Relaxed structures: AgGeTaO5

In AgGeTaO5, one Ag atom in 4 was replaced by Na, Mg or Pt. All runs used one cell of 32 atoms, in which the atoms and the lattice relaxed.

AgGeTaO5 (C2/c), relaxed in PBEsol:
{"group": "C2/c", "cell": {"a": 6.875, "b": 8.999, "c": 7.472, "beta": 115.11}, "sites": [["Ag", "4e", 0, 0.3276, 0.75], ["Ge", "4e", 0, 0.3152, 0.25], ["O", "4e", 0, 0.0633, 0.75], ["O", "8f", 0.0998, 0.2031, 0.1142], ["O", "8f", 0.1987, 0.4346, 0.4119], ["Ta", "4a", 0, 0, 0]]}

Na substituting for Ag in AgGeTaO5 (C2/c), 1 in 4, relaxed in r2SCAN:
32
Lattice="-6.9054 0 -0.0462 0.2449 -4.4881 6.754 0.2449 4.4881 6.754" pbc="T T T"
O -0.798 -0.564 1.683
O -3.378 -0.596 2.758
Ta -1.584 -0.009 3.38
O -6.704 0.542 3.958
O -4.772 2.652 4.098
O -1.273 -1.822 4.173
Ge -2.406 -2.837 5.048
Na -5.859 -1.573 5.025
O -2.406 0.584 5.048
Ge -5.859 1.637 5.025
Ag -2.406 2.955 5.048
O -3.539 -1.822 5.923
O -0.04 2.652 5.998
O -1.554 -3.907 6.139
O -5.014 0.542 6.092
Ta -6.657 -4.48 6.704
Ta -3.227 -0.009 6.716
O -1.434 -0.596 7.338
O -6.372 -2.63 7.422
O -4.872 3.926 7.353
O -2.934 1.831 7.484
Ag -3.995 -2.945 8.424
Ge -0.559 -1.644 8.426
O -4.013 -0.564 8.413
Ag -0.572 1.543 8.426
Ge -4.008 2.844 8.424
O -1.633 -2.658 9.366
O -5.101 1.858 9.382
O 0.305 -0.563 9.497
Ta -4.815 0.008 10.1
O -3.013 0.582 10.711
O -5.614 0.576 11.779

Na substituting for Ag in AgGeTaO5 (C2/c), 1 in 4, relaxed in PBEsol:
32
Lattice="-6.9074 0 -0.039 0.2379 -4.4796 6.7594 0.2379 4.4796 6.7594" pbc="T T T"
O -0.803 -0.567 1.688
O -3.392 -0.578 2.776
Ta -1.591 -0.007 3.385
O -6.715 0.54 3.963
O -4.766 2.64 4.097
O -1.275 -1.819 4.173
Na -5.866 -1.576 5.035
Ge -5.866 1.637 5.035
Ge -2.412 -2.836 5.055
O -2.412 0.59 5.055
Ag -2.412 2.94 5.055
O -3.548 -1.819 5.937
O -0.058 2.64 6.013
O -1.562 -3.915 6.148
O -5.016 0.54 6.108
Ta -6.665 -4.475 6.721
Ta -3.232 -0.007 6.725
O -1.432 -0.578 7.334
O -6.376 -2.626 7.432
O -4.876 3.931 7.363
O -2.923 1.83 7.499
Ag -4.003 -2.931 8.44
Ge -0.572 -1.64 8.432
O -4.021 -0.567 8.422
Ag -0.583 1.549 8.429
Ge -4.014 2.84 8.437
O -1.663 -2.65 9.37
O -5.117 1.854 9.399
O 0.29 -0.548 9.507
Ta -4.828 0.005 10.11
O -3.024 0.565 10.721
O -5.628 0.558 11.795

Mg substituting for Ag in AgGeTaO5 (C2/c), 1 in 4, relaxed in r2SCAN:
32
Lattice="-7.0233 0.0357 -0.0277 0.254 -4.4743 6.7826 0.211 4.3517 6.7048" pbc="T T T"
O -5.239 -0.291 0.876
O -0.905 -0.521 1.642
O -3.384 -0.779 2.889
Ta -1.667 0.005 3.369
O -6.81 0.494 3.861
O -4.806 2.596 4.138
O -1.111 -1.81 4.273
Mg -6.115 -1.605 4.717
Ge -2.329 -2.879 4.997
Ge -5.893 1.481 4.987
O -2.409 0.508 5.108
Ag -2.457 2.825 5.132
O -5.16 0.054 5.744
O -3.416 -1.95 6.018
O -6.81 2.532 6.047
Ta -3.345 -0.109 6.711
Ta -6.741 -4.385 6.779
O -3.438 1.798 7.287
O -6.68 -2.498 7.408
O -1.582 -0.461 7.587
Ag -3.994 -2.848 8.421
O -4.3 -0.497 8.384
Ag -0.649 1.517 8.356
Ge -0.647 -1.601 8.537
Ge -4.248 2.776 8.476
O -1.739 -2.656 9.443
O -5.336 1.902 9.562
O 0.265 -0.652 9.683
Ta -4.911 -0.083 10.165
O -3.061 0.559 10.555
O -5.642 0.696 11.85
O -1.296 0.292 12.696

Mg substituting for Ag in AgGeTaO5 (C2/c), 1 in 4, relaxed in PBEsol:
32
Lattice="-7.1734 0.0192 0.0314 0.1922 -4.4493 6.7601 0.1693 4.3006 6.6645" pbc="T T T"
O -5.408 -0.167 1.04
O -0.941 -0.418 1.622
O -3.403 -0.856 2.831
Ta -1.749 -0.013 3.362
O -7.064 0.415 3.998
O -4.916 2.527 4.142
O -1.187 -1.845 4.208
Mg -6.365 -1.62 4.744
Ge -2.387 -2.916 4.978
Ge -6.006 1.407 5.029
O -2.53 0.433 5.104
Ag -2.554 2.704 5.192
O -5.239 -0.09 5.677
O -3.358 -2.015 6.153
O -6.861 2.474 6.159
Ta -3.483 -0.145 6.722
Ta -6.93 -4.353 6.808
O -3.751 1.788 7.163
O 0.117 -2.447 7.265
O -1.758 -0.32 7.715
Ag -0.669 1.569 8.269
O -4.504 -0.477 8.361
Ag -4.092 -2.798 8.495
Ge -0.78 -1.566 8.507
Ge -4.46 2.734 8.458
O -1.86 -2.623 9.451
O 0.249 -0.695 9.629
O -5.548 1.873 9.569
Ta -5.105 -0.126 10.166
O -3.287 0.519 10.559
O -5.829 0.652 11.853
O -1.327 0.115 12.478

Pt substituting for Ag in AgGeTaO5 (C2/c), 1 in 4, spin-polarized, relaxed in r2SCAN:
32
Lattice="-6.6269 0 0.0031 0.1878 -4.595 6.7899 0.1878 4.595 6.7899" pbc="T T T"
O -0.762 -0.611 1.71
O -3.221 -0.807 2.856
Ta -1.501 -0.003 3.418
O -6.418 0.773 3.947
O -4.515 2.84 4.21
O -1.069 -1.795 4.349
Ge -2.344 -2.803 5.094
Pt -5.658 -1.803 5.095
O -2.344 0.537 5.094
Ge -5.658 1.84 5.095
Ag -2.344 3.042 5.094
O -3.62 -1.795 5.839
O -0.173 2.84 5.977
O -4.897 0.773 6.244
O -1.582 -3.843 6.273
Ta 0.19 -4.535 6.84
Ta -3.187 -0.003 6.769
O -1.468 -0.807 7.331
O -4.647 3.956 7.354
O -2.754 1.795 7.559
O -6.088 -2.835 7.801
Ag -0.562 1.539 8.31
Ge -3.866 2.84 8.447
Ge -0.634 -1.755 8.53
O -3.927 -0.611 8.477
Ag -3.939 -3.056 8.667
O -5.039 1.76 9.179
O -1.747 -2.8 9.418
O 0.147 -0.639 9.623
Ta -4.69 0.06 10.137
O -2.919 0.752 10.704
O -5.47 0.561 11.885

Pt substituting for Ag in AgGeTaO5 (C2/c), 1 in 4, spin-polarized, relaxed in PBEsol:
32
Lattice="-6.5323 0 0.0319 0.1556 -4.626 6.7987 0.1556 4.626 6.7987" pbc="T T T"
O -0.717 -0.601 1.724
O -1.972 1.755 2.625
O -3.171 -0.854 2.881
Ta -1.464 -0.028 3.439
O -6.322 0.843 3.954
O -1.028 -1.815 4.374
Ge -2.333 -2.822 5.111
Pt -5.599 -1.858 5.127
O -2.333 0.492 5.111
Ge -5.599 1.925 5.127
Ag -2.333 3.009 5.111
O -3.637 -1.815 5.848
O -0.252 2.918 5.955
O -1.593 -3.844 6.326
O -4.876 0.843 6.3
Ta -3.202 -0.028 6.783
Ta -6.355 -4.533 6.895
O -1.495 -0.854 7.341
O -4.583 3.944 7.326
O -2.694 1.755 7.597
O -5.996 -2.847 7.873
Ag -0.543 1.567 8.217
Ge -3.822 2.831 8.448
O -3.949 -0.601 8.498
Ge -0.688 -1.795 8.573
Ag -3.967 -3.059 8.803
O -5.046 1.779 9.18
O 0.073 -0.682 9.694
Ta -4.688 0.093 10.158
O -2.917 0.782 10.695
O -4.258 -1.708 11.066
O -5.443 0.581 11.926
